Relaxed structures: TlBiSe2

In TlBiSe2, one Bi atom in 7 was replaced by Mg or Pb. All runs used one cell of 28 atoms, in which the atoms and the lattice relaxed.

TlBiSe2 (R-3m), relaxed in PBEsol (VASP):
{"group": "R-3m", "cell": {"a": 4.243, "c": 22.288}, "sites": [["Bi", "3a", 0, 0, 0], ["Se", "6c", 0, 0, 0.2596], ["Tl", "3b", 0, 0, 0.5]]}

Mg substituting for Bi in TlBiSe2 (R-3m), 1 in 7, relaxed in PBEsol (VASP):
{"group": "R-3", "cell": {"a": 11.12, "c": 22.008}, "sites": [["Bi", "18f", 0.0521, 0.2442, 0.6667], ["Mg", "3a", 0, 0, 0], ["Se", "6c", 0, 0, 0.259], ["Se", "18f", 0.0456, 0.2278, 0.9281], ["Se", "18f", 0.0482, 0.2383, 0.4092], ["Tl", "3b", 0, 0, 0.5], ["Tl", "18f", 0.0449, 0.2348, 0.1666]]}

Pb substituting for Bi in TlBiSe2 (R-3m), 1 in 7, relaxed in PBEsol (VASP):
{"group": "R-3", "cell": {"a": 11.237, "c": 21.987}, "sites": [["Bi", "18f", 0.0485, 0.2394, 0.6665], ["Pb", "3a", 0, 0, 0], ["Se", "6c", 0, 0, 0.2592], ["Se", "18f", 0.0461, 0.2378, 0.4085], ["Se", "18f", 0.0505, 0.2458, 0.9237], ["Tl", "3b", 0, 0, 0.5], ["Tl", "18f", 0.0474, 0.2358, 0.1661]]}
